Computed properties of Sc5CuSe2S6 (R3m)

This crystal was derived from Sc5CuS8 (F-43m) by replacing 25% of the S by Se in an ordered pattern.

VASP relaxed the cell in HSE06, with PBE PAW potentials (S, Sc_sv, Cu, Se), a 500 eV cutoff, Gaussian smearing of 0.02 eV, 25% exact exchange screened at 0.2 1/Å, and energies, forces and stresses corrected to twice the k-points along each axis by r2SCAN's change. A copy was also relaxed with r2SCAN (VASP) and the machine-learned potential PET-MAD-S 1.6.

Computing times, on virtual CPUs of a shared Intel Xeon server
Method | k-points | One run
HSE06 (VASP) | 2×2×2 | 5.4 min on 12 CPUs
r2SCAN (VASP) | 4×4×4 | 4.1 min on 8 CPUs
mBEEF (VASP) | 4×4×4 | 17 min on 2 CPUs
mBJ (VASP) | 4×4×4 | 26 min on 2 CPUs
B1WC (VASP) | 2×2×2 | 5.3 min on 8 CPUs
PET-MAD-S 1.6 | n/a | under 1 s on 1 CPU
One run is the wall time to compute the 14-atom cell from scratch, at fixed geometry with those k-points, plus any analysis of its bands, orbitals and charges, which differs between methods. Semilocal runs correct the energies, forces and stresses of HSE06 (VASP) and B1WC (VASP) for a coarse k-mesh, and a single run's time leaves them out.

The formation energy's elemental references include the S8 molecule. The HSE06 k-mesh is coarse, which can put its gap about 0.05 eV off.

data_Sc5CuSe2S6
_symmetry_space_group_name_H-M 'R3m'
_symmetry_Int_Tables_number 160
_cell_length_a 7.582
_cell_length_b 7.582
_cell_length_c 18.532
_cell_angle_alpha 90
_cell_angle_beta 90
_cell_angle_gamma 120
loop_
_atom_site_label
_atom_site_fract_x
_atom_site_fract_y
_atom_site_fract_z
S1 0.0284 0.5142 0.1288
Se1 0 0 0.6245
S2 0.3167 0.1584 0.2886
Se2 0 0 0.1233
Sc1 0 0 0.7625
Sc2 0.16 0.3199 0.2103
Sc3 0 0 0.3689
Cu1 0 0 0.9878

Property | HSE06 | r2SCAN | PET-MAD-S 1.6
Band gap (eV) | 2.10 | 1.25 | n/a
Formation energy (eV/atom) | −1.874 | −1.908 | −1.930
Volume per atom (Å³) | 21.97 | 21.89 | 21.88
Bulk modulus (GPa) | n/a | n/a | 71

In HSE06 the gap is direct; the valence edge is mainly Cu d and S p; the conduction edge is mainly Sc d.

At 0 K, PET-MAD-S 1.6 finds no imaginary vibration at the zone centre. Its HSE06 energy of mixing from Sc5CuS8 and Sc5CuSe8 in the F-43m structure is +4 meV/atom.